Relaxed structures from a DFT study of Si on O's site in Nb2O5 (C2/c)

They can include metastable forms and reference structures, such as a clean host or a free molecule. Learned potentials proposed many of the starting structures, and made any amorphous part.

A periodic cell (Nb20O49Si, charge +6), relaxed in r2SCAN:
70
Lattice="6.3972 -7.3394 0.0298 -7.8231 -2.4465 5.3619 -4.9713 -7.3394 -5.4214" pbc="T T T"
Nb -0.719 -13.606 -4.282
Nb -3.437 -11.007 -4.101
O -5.321 -6.84 -4.084
O -1.702 -15.048 -3.452
O -1.631 -10.19 -3.403
O -4.087 -9.4 -2.929
O -6.901 -9.954 -2.524
O -1.041 -7.561 -2.529
O -0.524 -12.715 -2.384
O -4.235 -5.336 -2.419
O -3.111 -11.861 -2.056
O 3.178 -9.517 -2.052
Si -5.595 -5.976 -1.694
O 0.483 -10.42 -1.451
O -5.843 -7.583 -1.455
Nb -4.213 -13.331 -1.402
O -5.989 -12.634 -1.413
Nb -1.39 -10.951 -1.368
Nb -7.901 -8.58 -1.431
Nb 2.199 -6.161 -1.369
Nb -1.244 -5.987 -1.333
O 0.457 -5.276 -1.287
Nb -4.335 -8.952 -1.182
Nb 2.293 -10.874 -1.054
O -2.413 -14.313 -0.71
O -8.815 -11.841 -0.708
O -2.451 -9.43 -0.705
O 3.996 -7.008 -0.721
O -2.427 -4.576 -0.614
O -5.008 -14.906 -0.318
O -5.145 -10.333 -0.323
O 1.449 -7.661 -0.249
O -5.193 -5.309 -0.247
O 1.46 -2.73 -0.245
O -1.417 -7.063 0.132
O -1.424 -2.207 0.125
O -7.755 -14.365 0.187
O -1.426 -11.964 0.152
O -7.787 -9.462 0.152
O -3.949 -7.708 0.542
O -10.338 -10.116 0.575
O -3.952 -12.625 0.651
O 2.528 -5.241 0.693
O -3.959 -2.849 0.694
Nb -11.291 -8.566 1.123
Nb -8.535 -11.028 1.297
O -0.344 -9.343 1.306
Nb -2.107 -8.574 1.344
Nb -8.472 -6.199 1.253
O -6.761 -11.742 1.412
Nb -4.942 -11.17 1.439
Nb 1.374 -8.504 1.381
O -6.694 -6.905 1.358
O -0.251 -4.42 1.409
Nb -1.994 -3.701 1.407
Nb -4.885 -6.241 1.512
O -3.182 -10.142 1.971
O -9.65 -7.667 1.988
O -3.141 -5.208 1.994
O -5.687 -9.494 2.419
O -5.659 -4.585 2.399
O 0.73 -7.025 2.479
O -8.493 -5.182 2.797
O -2.136 -7.578 2.858
O -4.618 -6.99 3.358
O -4.588 -2.073 3.35
Nb -2.688 -11.025 3.966
Nb -5.639 -3.693 3.985
O -1 -10.201 4.056
Nb -2.771 -6.053 4.076

A periodic cell (Nb20O49Si, charge +5, atomic moments summing to 0.6 μB), relaxed in r2SCAN:
70
Lattice="6.3972 -7.3394 0.0298 -7.8231 -2.4465 5.3619 -4.9713 -7.3394 -5.4214" pbc="T T T"
O -2.637 -7.748 -4.321
Nb -0.691 -13.504 -4.077
Nb -3.547 -11.14 -4.067
O -5.333 -6.863 -4.055
Nb -3.603 -6 -4.13
O -1.774 -15.028 -3.402
O -1.752 -9.965 -3.363
O -4.111 -9.254 -2.855
O 2.165 -12.036 -2.772
Si -2.529 -8.608 -2.667
O -0.719 -12.457 -2.545
O -7.018 -10 -2.455
O -1.053 -7.722 -2.496
O -3.237 -11.796 -2.048
O 3.187 -9.408 -1.961
Nb -8.01 -8.424 -1.49
Nb -4.29 -13.339 -1.422
O -6.074 -12.666 -1.4
O -6.204 -7.621 -1.41
Nb 2.217 -6.135 -1.391
Nb -1.286 -5.893 -1.373
Nb -1.351 -11.046 -1.349
Nb 2.138 -10.959 -1.253
O 0.383 -10.214 -1.318
O 0.442 -5.263 -1.291
Nb -4.722 -8.678 -1.068
O -2.45 -9.31 -0.983
O -2.49 -14.244 -0.69
O 3.939 -6.978 -0.675
O -2.409 -4.501 -0.68
O -8.791 -11.795 -0.626
O -4.983 -14.965 -0.323
O -5.105 -10.289 -0.234
O 1.379 -7.617 -0.226
O -4.983 -5.141 -0.175
O 1.455 -2.702 -0.137
O -7.82 -14.412 0.135
O -1.514 -7.012 0.097
O -1.462 -11.91 0.237
O -7.784 -9.338 0.215
O -1.386 -2.127 0.242
O -4.052 -7.734 0.554
O -3.969 -12.651 0.676
O 2.445 -5.248 0.696
O -3.924 -2.775 0.697
Nb -8.193 -10.952 1.062
Nb -2.109 -8.506 1.233
O -0.401 -9.334 1.289
Nb 1.367 -8.57 1.312
O -6.753 -6.864 1.343
Nb -8.52 -6.156 1.323
O -6.656 -11.87 1.414
Nb -4.989 -6.102 1.373
O -0.362 -4.39 1.386
Nb -2.159 -3.64 1.43
Nb -4.792 -11.129 1.49
O -3.176 -10.091 1.927
O -9.575 -7.725 2.022
O -3.2 -5.195 2.032
O -5.787 -9.515 2.426
O 0.709 -7.037 2.495
O -5.743 -4.591 2.509
O -2.129 -7.581 2.802
O -8.549 -5.144 2.852
O -4.642 -6.985 3.337
O -4.678 -2.097 3.428
Nb -2.841 -6.124 4.001
Nb -2.787 -10.98 4.094
O -1.043 -10.177 4.092
Nb -5.735 -3.682 4.068

A periodic cell (Nb48O119Si, charge +4), relaxed in r2SCAN:
168
Lattice="-12.7944 0 -0.0595 -3.5454 7.3394 -10.813 -3.5454 -7.3394 -10.813" pbc="T T T"
O -17.432 -0.378 -21
O -7.457 0.421 -20.302
O -10.264 -0.364 -19.631
O -12.807 0.268 -19.134
O -15.626 -0.295 -18.78
O -18.156 0.336 -18.316
O -11.743 -2.084 -18.243
Nb -9.942 -1.174 -17.572
Nb -6.391 -1.225 -17.624
O -8.154 -0.447 -17.595
Nb -16.348 1.188 -17.646
Nb -12.835 1.187 -17.568
O -14.589 1.988 -17.593
O -17.363 -2.088 -16.979
O -10.948 0.406 -16.934
O -17.521 2.715 -16.908
O -7.095 -2.733 -16.43
O -13.48 -0.3 -16.415
O -16.323 0.258 -16.087
O -9.947 -2.158 -16.04
O -9.689 2.874 -15.887
O -6.057 -0.335 -15.623
O -12.396 2.122 -15.578
O -12.463 -2.824 -15.546
Si -8.13 3.583 -15.436
O -8.868 0.512 -15
O -8.865 -4.432 -14.873
Nb -10.65 -3.713 -14.877
Nb -7.083 -3.714 -14.893
O -15.277 -2.017 -14.897
Nb -17.053 -1.289 -14.934
Nb -13.494 -1.316 -14.869
Nb -10.727 1.17 -14.88
O -15.294 2.907 -14.909
Nb -17.067 3.605 -14.894
Nb -13.495 3.651 -14.899
Nb -7.081 1.006 -14.745
O -5.291 -2.807 -14.217
O -11.665 -0.371 -14.227
O -5.351 2.096 -14.213
O -11.665 4.528 -14.248
O -7.941 2.888 -13.854
O -14.192 0.274 -13.762
O -14.204 5.173 -13.775
O -14.195 -4.635 -13.744
O -7.784 -2.132 -13.721
O -17.051 -5.17 -13.389
O -17.134 -0.263 -13.421
O -17.091 4.613 -13.378
O -10.657 -2.737 -13.337
O -10.653 2.151 -13.346
O -13.177 -2.094 -12.864
O -13.167 2.807 -12.876
O -6.789 -4.547 -12.834
O -6.88 0.464 -12.817
O -6.787 5.276 -12.781
Nb -11.395 -6.08 -12.186
O -9.593 -5.347 -12.172
Nb -14.21 -3.649 -12.208
Nb -4.98 -3.63 -12.154
O -15.992 -2.909 -12.215
Nb -11.376 -1.207 -12.168
O -9.592 -0.464 -12.194
Nb -14.183 1.26 -12.227
Nb -4.956 1.292 -12.164
O -15.98 1.999 -12.236
Nb -11.372 3.692 -12.184
O -9.574 4.444 -12.168
Nb -14.199 6.146 -12.22
Nb -7.825 -6.041 -12.136
Nb -7.829 -1.214 -12.148
Nb -7.794 3.769 -12.104
Nb -4.959 6.146 -12.114
O -12.401 -4.543 -11.527
O -6.009 -2.085 -11.513
O -12.404 0.344 -11.541
O -6.002 2.82 -11.525
O -12.389 5.242 -11.542
O -14.947 -0.285 -11.097
O -14.909 4.59 -11.086
O -14.928 -5.175 -11.044
O -8.552 -2.745 -11.031
O -8.51 2.156 -11.048
O -8.519 7.06 -11.006
O -11.365 -7.073 -10.659
O -11.365 2.713 -10.654
O -4.988 -4.62 -10.625
O -11.367 -2.174 -10.626
O -4.969 0.276 -10.644
O -4.955 5.17 -10.591
O -13.896 -2.803 -10.169
O -13.882 2.062 -10.18
O -7.51 -5.256 -10.137
O -7.497 -0.372 -10.134
O -7.496 4.518 -10.137
Nb -14.927 -1.244 -9.556
Nb -14.91 3.606 -9.551
Nb -14.914 -6.202 -9.537
Nb -5.68 -6.183 -9.48
O -10.321 -4.45 -9.48
Nb -12.117 -3.711 -9.483
Nb -8.561 -3.72 -9.489
Nb -5.679 -1.243 -9.478
O -10.294 0.449 -9.484
Nb -12.083 1.165 -9.496
Nb -8.513 1.188 -9.495
O -3.901 2.876 -9.471
O -10.296 5.331 -9.489
Nb -12.072 6.047 -9.522
Nb -8.515 6.078 -9.47
O -3.911 -2.006 -9.418
Nb -5.676 3.61 -9.437
O -13.104 4.52 -8.861
O -13.154 -5.245 -8.831
O -6.681 -2.833 -8.777
O -13.115 -0.387 -8.826
O -6.702 2.067 -8.805
O -2.846 5.152 -8.35
O -2.922 -4.671 -8.274
O -9.215 -2.187 -8.314
O -2.828 0.298 -8.33
O -9.216 2.722 -8.328
O -12.079 2.156 -7.966
O -5.676 -5.214 -7.918
O -12.117 -2.742 -7.933
O -5.674 -0.298 -7.927
O -5.678 4.609 -7.917
O -14.65 -2.074 -7.509
O -14.594 2.819 -7.49
O -8.223 -4.568 -7.414
O -8.196 0.346 -7.429
Nb -6.534 -3.691 -6.884
Nb -2.704 -3.639 -6.82
Nb -12.797 -1.162 -6.813
Nb -9.213 -1.179 -6.785
O -11.016 -0.48 -6.755
Nb -6.389 1.25 -6.756
Nb -2.812 1.288 -6.8
O -4.614 1.976 -6.764
Nb -12.778 3.73 -6.837
Nb -9.207 3.699 -6.789
O -10.997 4.433 -6.799
O -4.6 -3.204 -6.406
O -13.815 0.376 -6.172
O -7.402 -2.127 -6.131
O -7.411 2.784 -6.106
O -9.95 -2.728 -5.629
O -3.52 -0.3 -5.641
O -9.929 2.146 -5.628
O -13.025 -2.208 -5.297
O -12.774 2.745 -5.274
O -6.324 0.211 -5.235
O -8.866 -0.395 -4.734
O -2.521 2.079 -4.724
O -2.874 -2.949 -4.605
O -5.234 -2.215 -4.103
Nb -7.097 -1.273 -4.075
O -11.71 0.444 -4.108
Nb -9.914 1.173 -4.092
Nb -13.45 1.253 -4.142
Nb -3.46 -1.033 -3.995
O -1.714 -0.365 -3.418
O -8.122 2.067 -3.421
O -4.385 0.274 -2.905
O -7.081 -0.311 -2.545
O -9.608 0.342 -2.052
O -12.426 -0.46 -1.405
O -2.462 0.356 -0.712

A periodic cell (Nb48O119Si, charge +6), relaxed in r2SCAN:
168
Lattice="-12.7944 0 -0.0595 -3.5454 7.3394 -10.813 -3.5454 -7.3394 -10.813" pbc="T T T"
O -17.45 -0.413 -21.057
O -7.451 0.532 -20.225
O -10.244 -0.368 -19.684
O -12.742 0.285 -19.122
O -15.728 -0.238 -18.811
O -9.103 1.98 -18.552
O -18.26 0.452 -18.306
O -11.772 -2.082 -18.223
Nb -10.038 -1.423 -17.632
Nb -6.403 -1.19 -17.575
Nb -16.386 1.251 -17.627
Nb -12.799 1.281 -17.606
O -14.57 1.972 -17.631
O -8.236 -0.256 -17.544
O -17.426 -2.031 -16.984
O -10.574 0.458 -17.02
Si -8.874 1.271 -16.981
O -17.488 2.783 -16.92
O -7.316 2.02 -16.609
O -7.185 -2.655 -16.422
O -13.282 -0.254 -16.425
O -9.781 2.626 -16.27
O -16.362 0.29 -16.095
O -9.972 -2.172 -15.994
O -12.342 2.103 -15.586
O -12.486 -2.824 -15.526
O -6.08 -0.316 -15.529
O -8.834 0.651 -15.225
O -15.275 -1.957 -14.957
O -8.89 -4.417 -14.857
Nb -7.122 -3.677 -14.886
Nb -17.075 -1.27 -14.915
Nb -13.489 -1.286 -14.889
O -15.198 2.869 -14.89
Nb -16.902 3.673 -14.905
Nb -13.412 3.684 -14.894
Nb -10.694 -3.74 -14.838
Nb -10.743 1.2 -14.811
Nb -6.95 1.183 -14.684
O -5.281 2.137 -14.252
O -5.312 -2.778 -14.213
O -11.637 -0.362 -14.203
O -11.665 4.544 -14.217
O -14.181 0.293 -13.768
O -7.821 2.788 -13.764
O -14.225 5.165 -13.806
O -14.239 -4.629 -13.7
O -7.838 -2.133 -13.715
O -17.097 -0.237 -13.398
O -17.026 4.629 -13.37
O -17.096 -5.148 -13.35
O -10.687 -2.75 -13.304
O -10.575 2.188 -13.325
O -13.196 -2.071 -12.872
O -6.85 0.396 -12.878
O -13.124 2.798 -12.864
O -6.812 -4.474 -12.805
O -6.794 5.302 -12.818
Nb -14.237 -3.613 -12.184
O -16.014 -2.87 -12.232
Nb -11.383 -1.208 -12.155
O -9.612 -0.436 -12.21
Nb -14.16 1.26 -12.223
O -15.96 2.026 -12.216
Nb -7.813 3.735 -12.193
O -9.582 4.465 -12.155
Nb -14.241 6.127 -12.248
Nb -4.997 6.174 -12.156
Nb -11.425 -6.061 -12.148
Nb -7.857 -5.946 -12.09
O -9.633 -5.288 -12.129
Nb -4.991 -3.609 -12.126
Nb -7.859 -1.232 -12.138
Nb -4.905 1.294 -12.142
Nb -11.368 3.731 -12.147
O -12.456 -4.536 -11.498
O -6.024 -2.054 -11.515
O -12.413 0.35 -11.519
O -5.988 2.818 -11.527
O -12.392 5.267 -11.518
O -14.954 -0.253 -11.063
O -14.915 4.598 -11.081
O -8.575 -2.726 -11.001
O -8.514 2.185 -11.036
O -8.545 7.086 -11.045
O -14.986 -5.106 -10.941
O -11.405 -7.049 -10.615
O -5.006 -4.563 -10.554
O -11.374 -2.164 -10.601
O -4.957 0.317 -10.607
O -11.367 2.727 -10.627
O -4.972 5.188 -10.631
O -13.91 -2.762 -10.169
O -13.892 2.089 -10.162
O -7.521 -5.234 -10.094
O -7.505 -0.347 -10.137
O -7.481 4.547 -10.129
Nb -14.825 -6.295 -9.563
Nb -5.692 -6.18 -9.518
O -10.374 -4.444 -9.458
Nb -12.161 -3.665 -9.474
O -3.938 -1.993 -9.495
Nb -14.967 -1.226 -9.528
Nb -5.693 -1.21 -9.49
O -10.311 0.465 -9.472
Nb -12.095 1.189 -9.479
Nb -8.529 1.208 -9.5
O -3.907 2.899 -9.485
Nb -14.905 3.625 -9.532
Nb -5.679 3.603 -9.506
Nb -12.036 6.03 -9.5
Nb -8.492 6.101 -9.525
Nb -8.617 -3.71 -9.447
O -10.284 5.34 -9.446
O -13.132 4.543 -8.851
O -13.322 -5.157 -8.786
O -6.69 -2.854 -8.828
O -13.146 -0.373 -8.8
O -6.722 2.11 -8.811
O -9.217 -2.156 -8.283
O -2.865 0.277 -8.28
O -9.253 2.734 -8.316
O -2.857 5.224 -8.312
O -12.127 -2.725 -7.919
O -5.724 -0.293 -7.917
O -12.109 2.176 -7.944
O -5.554 4.623 -7.936
O -8.176 -4.514 -7.455
O -14.703 -2.187 -7.477
O -14.638 2.835 -7.475
O -8.233 0.377 -7.425
Nb -6.482 -3.436 -6.903
O -4.596 -2.976 -6.897
Nb -12.842 -1.131 -6.831
Nb -9.278 -1.114 -6.77
O -11.072 -0.432 -6.768
Nb -6.426 1.283 -6.754
Nb -2.861 1.287 -6.757
O -4.644 2.001 -6.76
Nb -12.835 3.722 -6.807
O -11.049 4.46 -6.793
Nb -9.306 3.642 -6.745
Nb -2.837 -3.461 -6.342
O -7.419 -2.046 -6.081
O -13.86 0.367 -6.139
O -7.447 2.82 -6.105
O -9.924 -2.733 -5.643
O -3.574 -0.261 -5.577
O -9.989 2.154 -5.611
O -12.882 -2.18 -5.281
O -12.833 2.76 -5.258
O -6.42 0.311 -5.203
O -8.947 -0.365 -4.732
O -2.554 2.126 -4.712
O -2.638 -2.784 -4.627
O -5.349 -1.96 -4.051
O -11.767 0.466 -4.081
Nb -13.541 1.23 -4.084
Nb -7.118 -1.195 -4.02
Nb -9.985 1.173 -4.046
Nb -3.656 -1.038 -3.931
O -1.766 -0.327 -3.373
O -8.169 2.068 -3.39
O -4.344 0.413 -2.874
O -7.104 -0.256 -2.472
O -9.648 0.343 -2.04
O -12.444 -0.441 -1.394
O -2.456 0.405 -0.66

A periodic cell (Nb20O49Si, charge +4), relaxed in r2SCAN:
70
Lattice="6.3972 -7.3394 0.0298 -7.8231 -2.4465 5.3619 -4.9713 -7.3394 -5.4214" pbc="T T T"
Nb -0.705 -13.554 -4.131
Nb -3.563 -11.092 -4.064
O -5.322 -6.907 -4.079
Nb -3.532 -6.153 -4.084
O -1.74 -15.034 -3.428
O -1.666 -10.202 -3.371
O -4.217 -9.498 -2.872
O 2.171 -11.971 -2.839
O -6.992 -9.977 -2.556
O -0.726 -7.627 -2.485
O -0.477 -12.646 -2.397
O -3.154 -11.88 -2.056
O 3.178 -9.389 -2.052
O -3.239 -6.98 -2.015
Nb -1.487 -10.779 -1.457
Nb -4.204 -13.426 -1.395
Nb 2.244 -10.901 -1.362
Nb -7.908 -8.603 -1.402
Nb -4.281 -8.478 -1.375
O -5.964 -12.614 -1.295
O 0.354 -10.342 -1.289
O -6.113 -7.458 -1.299
Nb 2.069 -6.198 -1.264
Nb -1.423 -6.084 -1.334
O 0.349 -5.331 -1.332
Si -6.181 -5.752 -0.947
O -2.462 -14.369 -0.72
O -8.826 -11.857 -0.708
O -2.481 -9.388 -0.651
O 3.966 -6.968 -0.652
O -2.572 -4.599 -0.648
O -4.954 -14.904 -0.186
O -5.032 -9.943 -0.221
O 1.396 -7.702 -0.202
O 1.443 -2.735 -0.172
O -1.129 -12.262 -0.131
O -1.46 -2.212 0.112
O -7.796 -14.374 0.23
O -7.776 -9.479 0.179
O -1.402 -7.053 0.206
O -3.805 -12.476 0.626
O -10.309 -10.132 0.645
O -3.945 -7.615 0.664
O 2.463 -5.271 0.733
O -3.989 -2.87 0.689
O -6.722 -11.737 1.337
Nb -8.503 -11.007 1.308
Nb -4.946 -10.991 1.288
O -6.685 -6.812 1.285
Nb -8.561 -6.154 1.309
O -0.366 -4.445 1.34
O -0.386 -9.347 1.371
Nb 1.395 -8.663 1.385
Nb -2.13 -8.534 1.398
Nb -2.14 -3.685 1.352
Nb -4.898 -6.277 1.681
O -3.17 -10.083 2.004
O -9.533 -7.673 1.984
O -3.166 -5.213 2.053
O -5.68 -4.546 2.428
O -5.676 -9.477 2.487
O 0.702 -7.076 2.503
O -8.479 -5.098 2.786
O -2.15 -7.549 2.932
O -4.638 -2.096 3.373
O -4.688 -6.977 3.453
Nb -2.796 -10.941 4.01
Nb -5.691 -3.686 4.047
O -1.037 -10.203 4.091
Nb -2.735 -6.021 4.139

A periodic cell (Nb20O49Si, charge +4), relaxed in r2SCAN:
70
Lattice="6.3972 -7.3394 0.0298 -7.8231 -2.4465 5.3619 -4.9713 -7.3394 -5.4214" pbc="T T T"
Nb -3.557 -11.092 -4.058
O -5.322 -6.901 -4.081
Nb -3.53 -6.158 -4.08
Nb -0.698 -13.525 -4.046
O -1.735 -15.041 -3.434
O -1.657 -10.217 -3.389
O -4.212 -9.506 -2.874
O 2.171 -11.982 -2.842
O -6.985 -9.989 -2.552
O -0.721 -7.645 -2.479
O -0.493 -12.709 -2.287
O -3.154 -11.875 -2.051
O 3.181 -9.406 -2.042
O -3.225 -6.988 -2.016
Nb -1.48 -10.764 -1.451
Nb -4.194 -13.426 -1.394
Nb 2.228 -10.918 -1.365
Nb -7.915 -8.623 -1.397
Nb -4.29 -8.475 -1.379
O 0.358 -5.334 -1.366
O -5.966 -12.636 -1.296
O 0.361 -10.319 -1.308
O -6.101 -7.51 -1.315
Nb 2.086 -6.177 -1.262
Nb -1.422 -6.087 -1.333
O -2.422 -14.344 -0.733
O -8.823 -11.867 -0.725
Si -6.275 -5.838 -0.745
O -2.564 -4.603 -0.653
O -2.471 -9.376 -0.644
O 3.97 -6.961 -0.635
O -4.927 -14.917 -0.189
O -5.003 -9.961 -0.214
O 1.394 -7.685 -0.201
O 1.444 -2.743 -0.173
O -1.181 -12.148 -0.072
O -1.451 -2.203 0.118
O -7.776 -9.484 0.187
O -1.402 -7.048 0.214
O -7.795 -14.372 0.261
O -3.817 -12.503 0.648
O -10.307 -10.146 0.649
O -3.952 -7.62 0.655
O 2.473 -5.274 0.74
O -3.985 -2.869 0.685
O -6.661 -6.715 1.022
O -6.724 -11.743 1.326
Nb -8.512 -11.014 1.313
Nb -4.958 -10.993 1.304
Nb -8.581 -6.132 1.326
O -0.36 -4.459 1.335
Nb -2.108 -3.652 1.327
O -0.378 -9.342 1.382
Nb 1.412 -8.654 1.371
Nb -2.116 -8.546 1.395
Nb -4.828 -6.231 1.651
O -3.157 -10.097 2.014
O -9.522 -7.681 1.982
O -3.163 -5.208 2.017
O -5.702 -4.556 2.432
O -5.664 -9.482 2.497
O 0.715 -7.079 2.508
O -8.468 -5.117 2.814
O -2.168 -7.554 2.931
O -4.704 -6.963 3.43
O -4.638 -2.103 3.377
Nb -2.811 -10.905 4.014
Nb -5.696 -3.694 4.048
O -1.041 -10.205 4.095
Nb -2.736 -6.041 4.156

A periodic cell (Nb20O49Si, charge +6), relaxed in r2SCAN:
70
Lattice="6.3972 -7.3394 0.0298 -7.8231 -2.4465 5.3619 -4.9713 -7.3394 -5.4214" pbc="T T T"
Nb -3.56 -11.067 -4.181
Nb -0.581 -13.375 -4.115
O -5.241 -6.91 -4.142
Nb -3.489 -6.195 -4.032
O -1.629 -15.036 -3.435
O -1.589 -10.155 -3.372
O -4.139 -9.513 -3.012
O 2.154 -11.94 -2.899
O -7.108 -10.037 -2.582
O -0.631 -12.566 -2.486
O -0.632 -7.589 -2.529
O 3.231 -9.312 -2.115
O -3.143 -6.961 -2.094
O -3.185 -11.887 -2.042
Nb -1.561 -10.998 -1.569
Nb 2.386 -10.849 -1.475
Nb -4.163 -8.53 -1.47
Nb -7.666 -8.478 -1.362
O -5.918 -7.748 -1.422
Nb -1.333 -6.083 -1.392
Nb -4.198 -13.495 -1.277
O -5.911 -12.588 -1.321
Nb 2.127 -6.271 -1.263
O 0.423 -5.337 -1.317
O 0.461 -10.657 -0.944
O -8.769 -11.85 -0.764
O -2.335 -14.261 -0.736
O -2.359 -9.43 -0.726
O 4.019 -6.936 -0.697
O -2.616 -4.605 -0.676
O -4.902 -10.022 -0.319
O 1.466 -7.789 -0.254
O 1.501 -2.769 -0.307
O -4.896 -14.94 -0.202
O -1.658 -2.188 0.114
O -7.707 -14.325 0.182
O -7.708 -9.475 0.165
O -1.337 -7.071 0.153
O -1.114 -11.737 0.344
O -10.279 -10.157 0.548
O -3.77 -12.501 0.606
O -3.883 -7.656 0.621
O 2.495 -5.281 0.72
O -4.309 -3.002 0.706
Si 0.287 -10.901 0.783
Nb -4.873 -10.939 1.241
O -6.634 -6.793 1.212
Nb -8.395 -11.006 1.28
Nb -2.076 -8.538 1.316
Nb -8.487 -6.116 1.319
O -0.378 -4.417 1.275
Nb -2.147 -3.718 1.337
O -6.641 -11.743 1.38
O -0.254 -9.431 1.363
Nb 1.626 -8.382 1.511
Nb -4.862 -6.448 1.733
O -3.079 -10.087 1.977
O -9.484 -7.644 1.968
O -3.192 -5.267 2.027
O -5.699 -4.477 2.13
O -5.589 -9.392 2.404
O 0.664 -7.028 2.467
O -2.116 -7.548 2.848
O -8.484 -5.152 2.865
O -4.607 -2.059 3.364
O -4.671 -6.973 3.497
Nb -2.766 -10.921 4.019
O -0.955 -10.258 4.034
Nb -2.672 -5.988 4.056
Nb -5.579 -3.578 4.069

A periodic cell (Nb48O119Si, charge +6), relaxed in r2SCAN:
168
Lattice="-12.7944 0 -0.0595 -3.5454 7.3394 -10.813 -3.5454 -7.3394 -10.813" pbc="T T T"
O -17.431 -0.355 -20.997
O -7.451 0.419 -20.292
O -10.271 -0.39 -19.654
O -12.809 0.268 -19.137
O -15.635 -0.283 -18.769
O -11.747 -2.086 -18.268
O -18.177 0.361 -18.306
Nb -9.95 -1.179 -17.583
Nb -6.405 -1.206 -17.613
O -8.172 -0.449 -17.611
Nb -16.356 1.187 -17.649
O -14.597 1.985 -17.576
Nb -12.871 1.116 -17.523
O -17.364 -2.046 -16.945
O -10.948 0.41 -16.937
O -17.593 2.724 -16.908
O -7.093 -2.718 -16.426
O -13.504 -0.335 -16.417
O -16.367 0.29 -16.068
O -9.95 -2.158 -16.048
O -9.695 2.926 -15.877
O -12.464 -2.82 -15.551
O -6.122 -0.305 -15.561
O -12.381 2.121 -15.579
Si -8.278 3.796 -15.439
O -8.81 0.545 -14.981
O -8.86 -4.425 -14.87
Nb -10.64 -3.711 -14.883
Nb -7.076 -3.705 -14.893
O -15.272 -1.999 -14.864
Nb -17.041 -1.288 -14.924
Nb -10.687 1.177 -14.887
O -15.296 2.928 -14.911
Nb -17.058 3.601 -14.922
Nb -13.475 3.666 -14.918
Nb -13.47 -1.341 -14.833
Nb -7.04 0.911 -14.455
O -11.666 4.548 -14.261
O -5.288 -2.792 -14.204
O -11.642 -0.361 -14.233
O -5.36 2.073 -14.184
O -7.875 2.868 -14.078
O -14.213 -4.609 -13.752
O -14.164 0.312 -13.787
O -14.199 5.178 -13.776
O -7.786 -2.139 -13.709
O -17.051 -5.168 -13.376
O -17.137 -0.239 -13.407
O -10.637 2.151 -13.353
O -17.101 4.619 -13.42
O -10.655 -2.731 -13.339
O -13.177 -2.077 -12.859
O -13.131 2.834 -12.881
O -6.79 -4.54 -12.82
O -6.785 5.258 -12.833
O -6.863 0.339 -12.699
O -9.529 4.4 -12.268
Nb -11.409 -6.055 -12.18
O -9.594 -5.345 -12.176
Nb -14.225 -3.641 -12.2
O -15.999 -2.891 -12.201
Nb -11.351 -1.204 -12.17
O -9.572 -0.471 -12.158
Nb -14.111 1.263 -12.239
O -15.915 2.049 -12.201
Nb -11.374 3.707 -12.196
Nb -14.195 6.156 -12.227
Nb -7.829 -6.032 -12.141
Nb -4.971 -3.652 -12.139
Nb -4.836 1.301 -12.123
Nb -7.768 3.768 -12.106
Nb -4.951 6.154 -12.136
Nb -7.883 -1.395 -12.048
O -5.975 2.786 -11.568
O -12.414 -4.521 -11.529
O -6.012 -2.114 -11.468
O -12.386 0.358 -11.54
O -12.373 5.262 -11.542
O -14.948 -0.26 -11.141
O -8.477 2.116 -11.12
O -14.893 4.612 -11.076
O -14.931 -5.156 -11.038
O -8.612 -2.863 -11.03
O -8.531 7.054 -11.028
O -11.337 2.739 -10.66
O -11.373 -7.047 -10.649
O -4.989 -4.633 -10.603
O -11.35 -2.173 -10.625
O -4.926 0.28 -10.598
O -4.963 5.159 -10.62
O -13.894 -2.771 -10.173
O -13.853 2.088 -10.17
O -7.507 4.502 -10.229
O -7.523 -5.28 -10.12
O -7.501 -0.418 -10.108
Nb -14.924 -1.182 -9.581
Nb -14.915 -6.187 -9.526
Nb -5.672 -6.204 -9.479
O -10.368 -4.504 -9.48
Nb -12.164 -3.672 -9.484
Nb -5.65 -1.222 -9.473
O -10.279 0.468 -9.484
Nb -12.063 1.207 -9.48
Nb -8.496 1.186 -9.534
O -3.89 2.882 -9.476
Nb -14.897 3.623 -9.547
Nb -5.657 3.609 -9.459
O -10.297 5.34 -9.512
Nb -12.068 6.071 -9.531
Nb -8.518 6.093 -9.486
Nb -8.64 -3.821 -9.438
O -3.881 -1.992 -9.399
O -13.17 -5.221 -8.813
O -13.091 -0.361 -8.826
O -6.7 2.064 -8.837
O -13.1 4.545 -8.848
O -6.625 -2.861 -8.735
O -2.813 0.354 -8.362
O -9.201 2.729 -8.368
O -2.912 -4.612 -8.281
O -9.194 -2.21 -8.344
O -2.844 5.166 -8.333
O -5.699 -5.265 -7.894
O -12.124 -2.725 -7.929
O -5.668 -0.302 -7.91
O -12.065 2.181 -7.945
O -5.693 4.602 -7.942
O -14.635 -1.982 -7.56
O -14.585 2.849 -7.48
O -8.259 -4.579 -7.411
O -8.193 0.349 -7.448
Nb -6.597 -3.72 -6.953
Nb -2.649 -3.528 -6.87
Nb -9.186 -1.179 -6.82
Nb -12.771 -1.113 -6.818
O -10.994 -0.472 -6.758
Nb -6.381 1.271 -6.771
Nb -2.805 1.317 -6.809
O -4.608 1.996 -6.773
Nb -9.201 3.69 -6.821
Nb -12.771 3.777 -6.84
O -10.991 4.451 -6.807
O -4.575 -3.332 -6.363
O -7.406 -2.137 -6.15
O -13.798 0.409 -6.181
O -7.417 2.798 -6.12
O -3.5 -0.289 -5.662
O -9.945 -2.719 -5.643
O -9.939 2.16 -5.646
O -13.078 -2.213 -5.331
O -12.77 2.79 -5.264
O -6.338 0.248 -5.243
O -8.889 -0.373 -4.757
O -2.96 -2.976 -4.69
O -2.519 2.089 -4.722
Nb -13.434 1.3 -4.16
O -5.28 -2.083 -4.092
Nb -7.174 -1.194 -4.08
O -11.713 0.453 -4.116
Nb -9.932 1.217 -4.094
Nb -3.429 -0.984 -4.001
O -1.697 -0.351 -3.429
O -8.131 2.079 -3.426
O -4.369 0.308 -2.937
O -7.096 -0.288 -2.528
O -9.613 0.361 -2.055
O -12.427 -0.456 -1.405
O -2.467 0.345 -0.719
